Crystal record: Ga7NP3Sb3 (R3m)

Ga7NP3Sb3 was modelled from Ga7NP3As3 (R3m; itself made from GaAs by substitution) by replacing As by Sb.

The geometry is from r2SCAN (our DFT code, 500 eV cutoff) under symmetry constraints. Values from PBEsol (our DFT code) and the machine-learned potential PET-OMat-S follow a separate relaxation.

Computing times, on virtual CPUs of a shared AMD EPYC server
Method | k-points | One run
r2SCAN (our DFT code) | 10×10×10 | 3 min on 4 CPUs
r2SCAN (VASP) | 10×10×10 | not given
PBEsol (our DFT code) | 10×10×10 | 2.8 min on 2 CPUs
r2SCAN+SOC (our DFT code) | 10×10×10 | 3.1 min on 8 CPUs
HSEsol (our DFT code) | 5×5×5 | 80 s on 8 CPUs
HSE06 (our DFT code) | 5×5×5 | 69 s on 8 CPUs
PET-OMat-S | n/a | under 1 s on 1 CPU
One run is the wall time to compute the 14-atom cell from scratch, at fixed geometry with those k-points, plus any analysis of its bands, orbitals and charges, which differs between methods.

A machine-learned potential finds that this structure, once disturbed, distorts and gains at least 44 meV per atom. The formation energy's elemental references include orthorhombic P. The density of states is a broadened average over interpolated bands, and can be 20% or more from the value at the Fermi level itself.

data_Ga7NP3Sb3
_symmetry_space_group_name_H-M 'R3m'
_symmetry_Int_Tables_number 160
_cell_length_a 3.976
_cell_length_b 3.976
_cell_length_c 68.991
_cell_angle_alpha 90
_cell_angle_beta 90
_cell_angle_gamma 120
loop_
_atom_site_label
_atom_site_fract_x
_atom_site_fract_y
_atom_site_fract_z
N1 0 0 0.6058
P1 0 0 0.0345
P2 0 0 0.4667
P3 0 0 0.1785
Ga1 0 0 0.0004
Ga2 0 0 0.7119
Ga3 0 0 0.4328
Ga4 0 0 0.1442
Ga5 0 0 0.8561
Ga6 0 0 0.5779
Ga7 0 0 0.2788
Sb1 0 0 0.7503
Sb2 0 0 0.8943
Sb3 0 0 0.3178

Property | Method and value
Formation energy (eV/atom) | r2SCAN gives −0.161, PBEsol gives −0.081, PET-OMat-S gives −0.093
Volume per atom (Å³) | r2SCAN gives 22.48, PBEsol gives 22.25, PET-OMat-S gives 23.28
Bulk modulus (GPa) | PET-OMat-S gives 57
Density of states within 0.4 eV of E_F (states/eV per atom) | r2SCAN gives 0.11, PBEsol gives 0.14

It has no band gap in r2SCAN.

At 0 K, PET-OMat-S finds it unstable, with imaginary vibration in a supercell of 56 atoms (down to 104i cm⁻¹).